Relaxed structures: InSe

In InSe, every In atom was replaced by Al or Ga. Each began in the structure of InSe, and the atoms and the lattice relaxed within its symmetry.

InSe (Pnnm), relaxed in PBEsol (GPAW):
{"group": "Pnnm", "cell": {"a": 4.459, "b": 11.031, "c": 4.122}, "sites": [["In", "4g", 0.11, 0.1185, 0], ["Se", "4g", 0.0021, 0.6464, 0]]}

InSe (Pnnm), relaxed in rev-vdW-DF2 (VASP):
{"group": "Pnnm", "cell": {"a": 4.526, "b": 11.193, "c": 4.176}, "sites": [["In", "4g", 0.1097, 0.1187, 0], ["Se", "4g", 0.0037, 0.6468, 0]]}

InSe (Pnnm), relaxed in LDA (SIESTA):
{"group": "Pnnm", "cell": {"a": 4.326, "b": 11.157, "c": 4.133}, "sites": [["In", "4g", 0.0949, 0.1191, 0], ["Se", "4g", 0.0041, 0.3546, 0]]}

AlSe (Pnnm), relaxed in PBEsol (GPAW):
{"group": "Pnnm", "cell": {"a": 5.755, "b": 9.579, "c": 3.797}, "sites": [["Al", "4g", 0.0767, 0.1272, 0], ["Se", "4g", 0.1635, 0.6619, 0]]}

GaSe (Pnnm), relaxed in PBEsol (GPAW):
{"group": "Pnnm", "cell": {"a": 4.606, "b": 10.098, "c": 3.85}, "sites": [["Ga", "4g", 0.1065, 0.1141, 0], ["Se", "4g", 0.0569, 0.6523, 0]]}

GaSe (Pnnm), relaxed in rev-vdW-DF2 (VASP):
{"group": "Pnnm", "cell": {"a": 4.768, "b": 10.127, "c": 3.873}, "sites": [["Ga", "4g", 0.1021, 0.1146, 0], ["Se", "4g", 0.0725, 0.654, 0]]}

GaSe (Pnnm), relaxed in LDA (SIESTA):
{"group": "Pnnm", "cell": {"a": 4.572, "b": 10.092, "c": 3.85}, "sites": [["Ga", "4g", 0.1034, 0.1135, 0], ["Se", "4g", 0.0591, 0.6526, 0]]}
